Relaxed structures: Hf3Ti2N5

A uniaxial stress strained Hf3Ti2N5 along [0001]. Positive strain is tensile. Indices refer to the conventional cell of the ordered crystal (R-3m). On the cubic axes of the simpler crystal in which Ti and Hf aren't told apart, [0001] is of the type <111>. The atoms and the rest of the lattice relaxed, so that the only stress is the imposed one.

Hf3Ti2N5 (R-3m), relaxed in PBE (VASP):
{"group": "R-3m", "cell": {"a": 3.141, "c": 38.208}, "sites": [["Hf", "3a", 0, 0, 0], ["Hf", "6c", 0, 0, 0.4032], ["N", "3b", 0, 0, 0.5], ["N", "6c", 0, 0, 0.1036], ["N", "6c", 0, 0, 0.2982], ["Ti", "6c", 0, 0, 0.197]]}

Hf3Ti2N5 (R-3m), -2% uniaxial strain along [0001], relaxed in PBE (VASP):
{"group": "R-3m", "cell": {"a": 3.16, "c": 37.444}, "sites": [["Hf", "3a", 0, 0, 0], ["Hf", "6c", 0, 0, 0.4033], ["N", "3b", 0, 0, 0.5], ["N", "6c", 0, 0, 0.1036], ["N", "6c", 0, 0, 0.2982], ["Ti", "6c", 0, 0, 0.1968]]}

Hf3Ti2N5 (R-3m), -1% uniaxial strain along [0001], relaxed in PBE (VASP):
{"group": "R-3m", "cell": {"a": 3.15, "c": 37.826}, "sites": [["Hf", "3a", 0, 0, 0], ["Hf", "6c", 0, 0, 0.4033], ["N", "3b", 0, 0, 0.5], ["N", "6c", 0, 0, 0.1036], ["N", "6c", 0, 0, 0.2982], ["Ti", "6c", 0, 0, 0.1969]]}

Hf3Ti2N5 (R-3m), +1% uniaxial strain along [0001], relaxed in PBE (VASP):
{"group": "R-3m", "cell": {"a": 3.132, "c": 38.591}, "sites": [["Hf", "3a", 0, 0, 0], ["Hf", "6c", 0, 0, 0.4032], ["N", "3b", 0, 0, 0.5], ["N", "6c", 0, 0, 0.1036], ["N", "6c", 0, 0, 0.2982], ["Ti", "6c", 0, 0, 0.197]]}

Hf3Ti2N5 (R-3m), +2% uniaxial strain along [0001], relaxed in PBE (VASP):
{"group": "R-3m", "cell": {"a": 3.124, "c": 38.973}, "sites": [["Hf", "3a", 0, 0, 0], ["Hf", "6c", 0, 0, 0.4031], ["N", "3b", 0, 0, 0.5], ["N", "6c", 0, 0, 0.1036], ["N", "6c", 0, 0, 0.2981], ["Ti", "6c", 0, 0, 0.197]]}

Hf3Ti2N5 (R-3m), +2% uniaxial strain along [0001], other dimensions held, relaxed in PBE (VASP):
{"group": "R-3m", "cell": {"a": 3.141, "c": 38.973}, "sites": [["Hf", "3a", 0, 0, 0], ["Hf", "6c", 0, 0, 0.4031], ["N", "3b", 0, 0, 0.5], ["N", "6c", 0, 0, 0.1034], ["N", "6c", 0, 0, 0.2982], ["Ti", "6c", 0, 0, 0.197]]}
